Relaxed structures from a DFT study of Pb on Sr's site in SrTiO3 (Pm-3m)

They can include metastable forms and reference structures, such as a clean host or a free molecule. Learned potentials proposed many of the starting structures, and made any amorphous part.

A periodic cell (O36PbSr11Ti12), relaxed in r2SCAN:
60
Lattice="3.9067 7.8133 3.9067 3.9067 3.9067 -7.8133 -3.9067 7.8133 -3.9067" pbc="T T T"
Ti 1.947 13.67 -9.772
O 1.93 11.734 -9.718
O 1.983 5.897 -7.803
Sr -0.004 7.82 -7.813
O -1.909 9.789 -7.805
O 1.916 9.758 -7.807
Sr -0.003 11.728 -7.826
O 2.002 13.704 -7.805
Ti 1.954 5.871 -5.867
O -1.88 7.828 -5.872
O 3.91 9.719 -5.894
Ti -1.958 9.775 -5.865
Ti 1.947 9.775 -5.866
O 2.022 11.732 -5.869
O 0.004 13.626 -5.893
Ti 1.947 13.682 -5.868
O 3.91 17.531 -5.882
O 1.998 3.922 -5.846
O 3.911 5.933 -5.803
O 1.902 7.825 -5.835
O 0.005 9.838 -5.816
O 5.794 11.735 -5.85
O 3.91 13.749 -5.812
O 1.896 15.64 -5.834
Sr -0.001 3.915 -3.908
O -1.895 5.88 -3.901
O 1.912 5.867 -3.897
Sr -0.008 7.821 -3.911
Sr 3.902 7.829 -3.898
O -1.973 9.782 -3.898
O 2 9.792 -3.9
O 5.816 9.77 -3.896
Sr 0.001 11.725 -3.912
Sr 3.911 11.728 -3.912
O 1.917 13.669 -3.9
O -1.888 3.92 -1.955
Ti -1.952 5.861 -1.956
Ti 1.95 5.865 -1.964
O 0.006 9.729 -1.987
Ti 1.946 9.773 -1.959
Ti 5.854 9.773 -1.95
O -1.889 11.734 -1.953
O 3.91 13.633 -1.986
Ti 1.96 13.676 -1.96
O 1.901 3.919 -1.937
O 0.004 5.927 -1.9
O 2.016 7.826 -1.947
O 3.909 9.833 -1.9
O 1.906 11.735 -1.932
O 0.003 13.743 -1.908
Sr -0.003 3.903 -0.007
O 2.001 5.879 0.008
Sr -0.003 7.817 -0.006
Sr 3.905 7.818 0.007
O 1.912 9.772 0.008
Sr -0.005 11.73 -0.005
Ti 1.94 5.852 1.941
O 3.912 9.731 1.907
Ti 1.942 9.769 1.942
Pb 3.882 7.783 3.871

A periodic cell (O78PbSr25Ti26), relaxed in r2SCAN:
130
Lattice="11.72 3.9067 0 0 11.72 -3.9067 3.9067 0 11.72" pbc="T T T"
O 1.973 7.812 -1.955
O 5.847 7.814 -1.954
O 7.814 9.748 -1.962
Ti 1.954 9.763 -1.955
Ti 5.86 9.767 -1.958
Ti 9.767 9.762 -1.957
O 5.875 11.719 -1.957
Ti 9.761 13.667 -1.953
O 3.909 9.778 -1.941
O 11.721 9.783 -1.95
O 1.961 11.72 -1.931
O 9.75 11.717 -1.949
O 11.721 13.645 -1.948
O 7.814 13.68 -1.939
O 1.965 1.968 0
Sr 3.908 3.905 0.001
Sr 7.817 3.906 0
O 1.959 5.862 -0.002
O 5.855 5.858 -0.002
O 9.762 5.878 -0.001
Sr 3.907 7.813 -0.004
Sr 7.812 7.811 -0.001
Sr 11.721 7.805 -0.001
O 1.946 9.758 0.002
O 5.872 9.769 0
O 9.76 9.758 -0.001
Sr 3.909 11.719 -0.004
Sr 7.814 11.718 0.001
Sr 11.719 11.716 0.003
O 9.777 13.671 0
Ti 1.952 1.949 1.95
O 3.91 1.942 1.944
O 7.814 5.852 1.947
O 5.871 7.814 1.949
Ti 1.952 9.763 1.947
O 3.908 9.758 1.945
Ti 5.864 9.766 1.95
O 11.72 9.753 1.945
O 7.815 13.668 1.94
Ti 5.858 1.951 1.952
O 1.973 3.909 1.953
O 5.851 3.906 1.956
O 9.761 3.905 1.967
Ti 1.952 5.855 1.95
O 3.909 5.875 1.957
Ti 5.862 5.86 1.951
Ti 9.765 5.859 1.951
O 11.721 5.889 1.982
O 1.946 7.812 1.959
O 9.751 7.814 1.96
O 7.814 9.778 1.962
Ti 9.767 9.763 1.954
O 1.962 11.718 1.95
O 5.853 11.718 1.958
O 9.775 11.718 1.951
Ti 9.768 13.672 1.952
O 11.721 13.68 1.965
O 5.85 1.948 3.907
O 1.974 1.962 3.91
Sr 3.906 3.902 3.899
Sr 7.812 3.906 3.902
Sr 11.719 3.905 3.898
O 5.866 5.863 3.906
O 9.75 5.86 3.909
Sr 3.908 7.808 3.9
Sr 7.816 7.809 3.902
Sr 11.721 7.811 3.904
O 5.851 9.759 3.907
O 9.777 9.768 3.907
O 13.67 9.766 3.907
Sr 3.907 11.717 3.904
Sr 7.815 11.72 3.901
Sr 11.715 11.711 3.9
O 9.758 13.672 3.905
O 13.683 13.673 3.907
O 11.721 5.852 5.844
Ti 13.675 5.856 5.849
O 7.815 9.745 5.846
O 5.891 11.72 5.842
O 11.72 13.652 5.844
Ti 13.663 13.663 5.848
Ti 5.861 1.949 5.857
O 3.908 1.959 5.878
O 5.868 3.906 5.853
O 9.759 3.905 5.858
O 3.907 5.85 5.852
Ti 5.861 5.857 5.858
O 7.812 5.87 5.868
Ti 9.768 5.859 5.855
O 5.847 7.814 5.858
O 9.78 7.812 5.86
O 13.667 7.814 5.866
O 3.908 9.771 5.858
Ti 5.865 9.76 5.853
Ti 9.768 9.764 5.857
O 11.722 9.78 5.866
Ti 13.676 9.759 5.858
O 9.746 11.719 5.86
O 13.689 11.722 5.854
Ti 9.759 13.673 5.859
O 5.878 1.96 7.812
Sr 3.909 3.909 7.812
Sr 7.814 3.908 7.812
Sr 11.717 3.909 7.803
O 5.855 5.86 7.811
O 9.775 5.858 7.812
O 13.66 5.858 7.812
Sr 3.907 7.813 7.81
Sr 7.815 7.808 7.813
Sr 11.718 7.811 7.807
O 5.884 9.755 7.813
O 9.755 9.765 7.811
O 13.679 9.774 7.811
Sr 7.808 11.719 7.813
Sr 11.715 11.714 7.811
O 9.783 13.675 7.811
O 13.652 13.659 7.812
Pb 15.611 15.603 7.789
O 3.909 1.954 9.743
Ti 5.861 1.955 9.762
O 7.817 1.976 9.774
O 5.847 3.908 9.765
O 9.792 3.906 9.765
O 13.649 3.906 9.756
O 7.816 5.841 9.761
Ti 5.861 5.86 9.766
Ti 9.765 5.859 9.766
O 11.722 5.88 9.772
Ti 13.668 5.862 9.756
O 13.689 7.814 9.758

A periodic cell (O36PbSr11Ti12), relaxed in HSE06:
60
Lattice="3.9067 7.8133 3.9067 3.9067 3.9067 -7.8133 -3.9067 7.8133 -3.9067" pbc="T T T"
Ti 1.948 13.672 -9.771
O 1.931 11.737 -9.717
O 1.977 5.901 -7.801
Sr -0.002 7.822 -7.814
O -1.907 9.789 -7.804
O 1.921 9.759 -7.801
Sr 0.001 11.724 -7.826
O 1.999 13.708 -7.8
Ti 1.954 5.872 -5.866
O -1.88 7.827 -5.878
O 3.913 9.717 -5.896
Ti -1.955 9.775 -5.865
Ti 1.947 9.775 -5.864
O 2.019 11.731 -5.866
O 5.793 11.739 -5.853
O 0.006 13.625 -5.898
Ti 1.949 13.679 -5.867
Ti 5.847 13.681 -5.871
O 3.91 17.526 -5.879
O 1.996 3.92 -5.841
O 3.913 5.945 -5.79
O 1.899 7.827 -5.833
O 0.009 9.839 -5.816
O 3.912 13.749 -5.814
O 1.898 15.638 -5.839
O -1.893 5.874 -3.895
O 1.913 5.864 -3.891
Sr -0.011 7.82 -3.913
Sr 3.897 7.825 -3.903
O -1.968 9.789 -3.896
O 1.997 9.792 -3.896
O 5.813 9.76 -3.897
Sr -0.003 11.727 -3.911
Sr 3.909 11.726 -3.909
O 1.918 13.668 -3.898
O -1.889 3.924 -1.96
Ti -1.951 5.863 -1.951
Ti 1.95 5.866 -1.961
O 2.011 7.826 -1.954
O 0.01 9.73 -1.986
Ti 1.948 9.772 -1.957
Ti 5.851 9.771 -1.95
O -1.892 11.739 -1.951
O 3.911 13.632 -1.986
Ti 1.963 13.673 -1.96
O 1.903 3.92 -1.94
O 0.007 5.922 -1.903
O 3.909 9.827 -1.905
O 1.904 11.734 -1.934
O 0.006 13.738 -1.913
Sr -0.007 3.901 -0.008
O 1.996 5.88 0.01
Sr -0.006 7.821 -0.008
Sr 3.903 7.818 -0.004
O 1.911 9.771 0.012
Sr -0.003 11.726 -0.007
Sr 3.905 11.723 -0.009
Ti 1.94 5.854 1.938
O 3.914 9.735 1.903
Pb 3.884 7.792 3.876

A periodic cell (O36PbSr11Ti12), relaxed in DD-RSH-CAM:
60
Lattice="3.9067 7.8133 3.9067 3.9067 3.9067 -7.8133 -3.9067 7.8133 -3.9067" pbc="T T T"
Ti 1.957 9.771 -9.762
Ti 1.95 13.675 -9.769
O 1.933 11.739 -9.719
O 1.974 5.9 -7.799
Sr -0.002 7.821 -7.815
O -1.909 9.788 -7.803
O 1.922 9.76 -7.799
Sr 0 11.723 -7.826
O 1.996 13.707 -7.799
Ti 1.954 5.872 -5.864
O -1.884 7.827 -5.879
O 3.914 9.721 -5.895
Ti -1.953 9.776 -5.864
Ti 1.949 9.774 -5.862
O 2.015 11.731 -5.866
O 5.796 11.741 -5.855
O 0.007 13.628 -5.896
Ti 1.95 13.679 -5.865
Ti 5.848 13.684 -5.87
O 3.91 17.528 -5.877
O 1.992 3.92 -5.841
O 3.914 5.943 -5.793
O 1.902 7.827 -5.835
O 0.011 9.836 -5.819
O 3.913 13.745 -5.817
O 1.9 15.638 -5.841
O -1.896 5.872 -3.894
O 1.916 5.864 -3.889
Sr -0.01 7.819 -3.914
Sr 3.896 7.825 -3.904
O -1.965 9.79 -3.895
O 1.994 9.791 -3.895
O 5.815 9.759 -3.896
Sr -0.005 11.727 -3.912
Sr 3.907 11.726 -3.91
O 1.92 13.669 -3.897
O -1.893 3.926 -1.961
Ti 1.951 5.866 -1.959
O 2.007 7.826 -1.955
O 0.011 9.733 -1.984
Ti 1.949 9.772 -1.955
O -1.896 11.741 -1.952
O 3.911 13.635 -1.984
Ti 1.964 13.674 -1.959
O 1.906 3.921 -1.941
O 0.008 5.919 -1.906
O 3.91 9.824 -1.909
Ti 5.851 9.77 -1.948
O 1.906 11.734 -1.936
O 0.007 13.734 -1.916
Sr -0.008 3.902 -0.01
O 1.993 5.88 0.012
Sr -0.008 7.82 -0.01
Sr 3.902 7.818 -0.006
O 1.912 9.771 0.013
Sr -0.004 11.723 -0.008
Sr 3.905 11.722 -0.01
Ti 1.94 5.855 1.939
O 3.915 9.738 1.904
Pb 3.883 7.79 3.874
